Relaxed structures: K2NiCl4

Films of K2NiCl4 were cut with (001) or (100) faces. Each has the bulk's composition, and bare surfaces. Indices refer to the conventional cell of the ordered crystal (I4/mmm). The in-plane lattice was held at the bulk's, and all atoms relaxed.

K2NiCl4 (I4/mmm), spin-polarized, relaxed in PBEsol (doubtful):
{"group": "I4/mmm", "cell": {"a": 4.732, "c": 14.978}, "sites": [["Cl", "4c", 0, 0.5, 0], ["Cl", "4e", 0, 0, 0.1522], ["K", "4e", 0, 0, 0.3612], ["Ni", "2a", 0, 0, 0]]}

K2NiCl4 (I4/mmm), spin-polarized, relaxed in HSE06:
{"group": "I4/mmm", "cell": {"a": 4.887, "c": 15.445}, "sites": [["Cl", "4c", 0, 0.5, 0], ["Cl", "4e", 0, 0, 0.1556], ["K", "4e", 0, 0, 0.3595], ["Ni", "2a", 0, 0, 0]]}

The (001) surface of K2NiCl4 (I4/mmm), 15.0 Å film, spin-polarized, relaxed in r2SCAN:
14
Lattice="4.834 0 0 0 4.834 0 0 0 25.048" pbc="T T F"
Cl 2.417 2.417 6.265
K 0 0 6.568
Cl 2.417 0 8.682
Cl 0 2.417 8.682
Ni 2.417 2.417 8.652
K 0 0 10.854
Cl 2.417 2.417 11.076
Cl 0 0 13.972
K 2.417 2.417 14.194
Ni 0 0 16.395
Cl 2.417 0 16.366
Cl 0 2.417 16.366
K 2.417 2.417 18.48
Cl 0 0 18.783

The (001) surface of K2NiCl4 (I4/mmm), 15.0 Å film, spin-polarized, relaxed in PBEsol (doubtful):
14
Lattice="4.7319 0 0 0 4.7319 0 0 0 25.048" pbc="T T F"
Cl 2.366 2.366 6.483
K 0 0 6.736
Cl 2.366 0 8.773
Cl 0 2.366 8.773
Ni 2.366 2.366 8.764
K 0 0 10.867
Cl 2.366 2.366 11.056
Cl 0 0 13.992
K 2.366 2.366 14.181
Ni 0 0 16.284
Cl 2.366 0 16.275
Cl 0 2.366 16.275
K 2.366 2.366 18.312
Cl 0 0 18.565

The (001) surface of K2NiCl4 (I4/mmm), 15.0 Å film, spin-polarized, relaxed in HSE06:
14
Lattice="4.8862 0 0 0 4.8862 0 0 0 25.048" pbc="T T F"
Cl 2.443 2.443 6.252
K 0 0 6.552
Ni 2.443 2.443 8.636
Cl 2.443 0 8.666
Cl 0 2.443 8.666
K 0 0 10.849
Cl 2.443 2.443 11.056
Cl 0 0 13.992
K 2.443 2.443 14.199
Ni 0 0 16.412
Cl 2.443 0 16.382
Cl 0 2.443 16.382
K 2.443 2.443 18.496
Cl 0 0 18.796

The (100) surface of K2NiCl4 (I4/mmm), 11.8 Å film, spin-polarized, relaxed in r2SCAN:
35
Lattice="15.3793 0 0 0 4.834 0 0 0 22.4639" pbc="T T F"
Cl 7.69 0 6.145
Cl 0 0 6.336
Cl 5.341 2.417 6.454
Ni 7.69 2.417 6.525
Cl 10.038 2.417 6.454
K 2.26 2.417 6.699
K 13.12 2.417 6.699
Ni 0 0 8.711
K 5.587 0 8.69
K 9.792 0 8.69
Cl 2.42 0 8.789
Cl 12.96 0 8.789
Cl 7.69 2.417 8.846
Cl 0 2.417 8.853
Cl 0 0 11.232
Cl 7.69 0 11.232
K 2.171 2.417 11.232
Cl 5.276 2.417 11.232
Ni 7.69 2.417 11.232
Cl 10.103 2.417 11.232
K 13.208 2.417 11.232
Cl 0 2.417 13.611
Cl 7.69 2.417 13.618
Cl 2.42 0 13.675
Cl 12.96 0 13.675
Ni 0 0 13.753
K 5.587 0 13.774
K 9.792 0 13.774
K 2.26 2.417 15.765
K 13.12 2.417 15.765
Ni 7.69 2.417 15.939
Cl 5.341 2.417 16.01
Cl 10.038 2.417 16.01
Cl 0 0 16.128
Cl 7.69 0 16.319

The (100) surface of K2NiCl4 (I4/mmm), 11.8 Å film, spin-polarized, relaxed in PBEsol (doubtful):
35
Lattice="14.9777 0 0 0 4.7319 0 0 0 22.4639" pbc="T T F"
Cl 0 0 6.374
Cl 7.489 0 6.405
Cl 5.278 2.366 6.485
Cl 9.7 2.366 6.485
Ni 7.489 2.366 6.619
K 2.182 2.366 6.758
K 12.796 2.366 6.758
Ni 0 0 8.731
Cl 2.387 0 8.808
K 5.446 0 8.762
K 9.531 0 8.762
Cl 12.591 0 8.808
Cl 0 2.366 8.888
Cl 7.489 2.366 8.92
Cl 0 0 11.232
Cl 7.489 0 11.232
K 2.095 2.366 11.232
Cl 5.211 2.366 11.232
Ni 7.489 2.366 11.232
Cl 9.766 2.366 11.232
K 12.882 2.366 11.232
Cl 7.489 2.366 13.544
Cl 0 2.366 13.576
Ni 0 0 13.733
Cl 2.387 0 13.656
K 5.446 0 13.701
K 9.531 0 13.701
Cl 12.591 0 13.656
K 2.182 2.366 15.706
K 12.796 2.366 15.706
Ni 7.489 2.366 15.844
Cl 5.278 2.366 15.979
Cl 9.7 2.366 15.979
Cl 0 0 16.09
Cl 7.489 0 16.059

The (100) surface of K2NiCl4 (I4/mmm), 11.8 Å film, spin-polarized, relaxed in HSE06:
35
Lattice="15.4482 0 0 0 4.8862 0 0 0 22.4639" pbc="T T F"
Cl 7.724 0 6.175
Cl 0 0 6.302
Cl 5.379 2.443 6.428
Cl 10.069 2.443 6.428
Ni 7.724 2.443 6.517
K 2.278 2.443 6.667
K 13.17 2.443 6.667
Ni 0 0 8.689
K 5.612 0 8.681
K 9.836 0 8.681
Cl 2.419 0 8.761
Cl 13.029 0 8.761
Cl 0 2.443 8.825
Cl 7.724 2.443 8.852
Cl 0 0 11.232
Cl 7.724 0 11.232
K 2.188 2.443 11.232
Cl 5.325 2.443 11.232
Ni 7.724 2.443 11.232
Cl 10.124 2.443 11.232
K 13.26 2.443 11.232
Cl 0 2.443 13.639
Cl 7.724 2.443 13.612
Cl 2.419 0 13.703
Cl 13.029 0 13.703
Ni 0 0 13.775
K 5.612 0 13.783
K 9.836 0 13.783
K 2.278 2.443 15.797
K 13.17 2.443 15.797
Ni 7.724 2.443 15.947
Cl 5.379 2.443 16.036
Cl 10.069 2.443 16.036
Cl 0 0 16.162
Cl 7.724 0 16.289
